Trigonal Pb3Si5Ge8 from first principles

Pb3Si5Ge8 was modelled from Sn3Si5Ge8 (R3m; itself made from SiGe by substitution) by replacing Sn by Pb.

Method
The geometry is from r2SCAN (500 eV cutoff) under symmetry constraints. Values from PBEsol follow a separate relaxation.

Computing times, on virtual CPUs of a shared AMD EPYC server
Method | k-points | One run
r2SCAN | 8×8×8 | 2.3 min on 4 CPUs
PBEsol | 8×8×8 | 2.3 min on 2 CPUs
r2SCAN+rVV10 | 8×8×8 | 1.8 min on 2 CPUs
HSE06 | 8×8×8 | 4 min on 16 CPUs
One run is the wall time to compute the 16-atom cell from scratch, at fixed geometry with those k-points, plus any analysis of its bands, orbitals and charges, which differs between methods.

For the thermal conductivity, force constants were fitted to randomly displaced supercells, with k-meshes of their own, for the phonons' Boltzmann equation with three-phonon, four-phonon and isotope scattering. The crystal is perfect, ordered and at its 0 K volume, and conduction and scattering by electrons are left out. With r2SCAN or PBEsol, half of about 90 measured crystals came within a fifth and nine in ten within a factor of 2, not counting the softest and most anharmonic, for which no value is given. Where a gap was too narrow for Born charges, long-range dipole forces are left out, which in tests changed a value by up to about 10%. A random alloy can conduct several times less than an ordered one, and tens of times less if its masses differ widely.

Properties
Property | r2SCAN | PBEsol
Formation energy (eV/atom) | 0.193 | 0.204
Volume per atom (Å³) | 24.90 | 24.77
Mean lattice thermal conductivity at 300 K (W/(m K)) | 11.1 | n/a
Bulk modulus (GPa) | n/a | 58

It has no band gap in r2SCAN. It has none in HSE06 either.

Stability
At 0 K, r2SCAN finds no imaginary vibration at the zone centre, though PBEsol finds a vibration that is very soft or unstable. In r2SCAN it is unstable against its elements.

Structure
The crystal is trigonal (R3m). Its primitive cell in fractional coordinates:
a, b, c = 4.108, 4.108, 27.364 Å; α, β, γ = 94.3°, 90°, 60°
Si 0.002 0.9959 0.9939
Si 0.374 0.252 0.878
Si 0.1259 0.7482 0.6223
Si 0.4978 0.0043 0.5065
Si 0.2499 0.5001 0.2502
Ge 0.3444 0.3111 0.9667
Ge 0.7162 0.5676 0.8514
Ge 0.0968 0.8065 0.7097
Ge 0.4683 0.0634 0.5951
Ge 0.84 0.3199 0.4799
Ge 0.2208 0.5584 0.3375
Ge 0.5921 0.8157 0.2236
Ge 0.9729 0.0542 0.0813
Pb 0.7496 0.5008 0.7513
Pb 0.8735 0.253 0.3795
Pb 0.6256 0.7488 0.1232